Relaxed structures: NbW3Se8

One point defect at a time was put into NbW3Se8: W-on-Se antisite (site 2 of 4); W vacancy (site 2 of 2). The perfect cell has 36 atoms. Its lattice was held, and the atoms relaxed.

A neutral W-on-Se antisite (site 2 of 4) in NbW3Se8 (P-6m2), 36-atom cell, relaxed in r2SCAN+rVV10:
{"group": "P31m", "cell": {"a": 5.784, "c": 26.13}, "sites": [["Nb", "3c", 0, 0.6667, 0.5025], ["Se", "1a", 0, 0, 0.0624], ["Se", "1a", 0, 0, 0.4374], ["Se", "1a", 0, 0, 0.568], ["Se", "2b", "1/3", "2/3", 0.0576], ["Se", "2b", "1/3", "2/3", 0.4374], ["Se", "2b", "1/3", "2/3", 0.5679], ["Se", "2b", "1/3", "2/3", 0.9318], ["Se", "3c", 0, 0.6653, 0.6895], ["Se", "3c", 0, 0.6662, 0.1866], ["Se", "3c", 0, 0.6668, 0.3131], ["Se", "3c", 0, 0.67, 0.8163], ["W", "1a", 0, 0, 0.2498], ["W", "1a", 0, 0, 0.7524], ["W", "1a", 0, 0, 0.9281], ["W", "2b", "1/3", "2/3", 0.2499], ["W", "2b", "1/3", "2/3", 0.7533], ["W", "3c", 0, 0.6869, 0.994]]}

A neutral W-on-Se antisite (site 2 of 4) in NbW3Se8 (P-6m2), 36-atom cell, relaxed in rVV10:
{"group": "P31m", "cell": {"a": 5.87, "c": 26.234}, "sites": [["Nb", "3c", 0, 0.3333, 0.4982], ["Se", "1a", 0, 0, 0.4319], ["Se", "1a", 0, 0, 0.5642], ["Se", "1a", 0, 0, 0.9351], ["Se", "2b", "1/3", "2/3", 0.0677], ["Se", "2b", "1/3", "2/3", 0.432], ["Se", "2b", "1/3", "2/3", 0.5642], ["Se", "2b", "1/3", "2/3", 0.94], ["Se", "3c", 0, 0.3303, 0.1833], ["Se", "3c", 0, 0.3331, 0.6861], ["Se", "3c", 0, 0.3339, 0.8145], ["Se", "3c", 0, 0.3345, 0.312], ["W", "1a", 0, 0, 0.0715], ["W", "1a", 0, 0, 0.2481], ["W", "1a", 0, 0, 0.7504], ["W", "2b", "1/3", "2/3", 0.2472], ["W", "2b", "1/3", "2/3", 0.7503], ["W", "3c", 0, 0.3129, 0.0046]]}

A neutral W vacancy (site 2 of 2) in NbW3Se8 (P-6m2), 36-atom cell, relaxed in r2SCAN+rVV10:
{"group": "P-62m", "cell": {"a": 5.784, "c": 26.13}, "sites": [["Nb", "1b", 0, 0, 0.5], ["Nb", "2d", "1/3", "2/3", 0.5], ["Se", "2e", 0, 0, 0.1857], ["Se", "2e", 0, 0, 0.312], ["Se", "4h", "1/3", "2/3", 0.1857], ["Se", "4h", "1/3", "2/3", 0.3121], ["Se", "6i", 0, 0.3333, 0.4347], ["Se", "6i", 0, 0.343, 0.0625], ["W", "2c", "1/3", "2/3", 0], ["W", "6i", 0, 0.3337, 0.2489]]}

A neutral W vacancy (site 2 of 2) in NbW3Se8 (P-6m2), 36-atom cell, relaxed in rVV10:
{"group": "P-62m", "cell": {"a": 5.87, "c": 26.234}, "sites": [["Nb", "1b", 0, 0, 0.5], ["Nb", "2d", "1/3", "2/3", 0.5], ["Se", "2e", 0, 0, 0.1847], ["Se", "2e", 0, 0, 0.3128], ["Se", "4h", "1/3", "2/3", 0.1846], ["Se", "4h", "1/3", "2/3", 0.313], ["Se", "6i", 0, 0.6602, 0.0633], ["Se", "6i", 0, 0.6667, 0.4339], ["W", "2c", "1/3", "2/3", 0], ["W", "6i", 0, 0.6661, 0.2488]]}
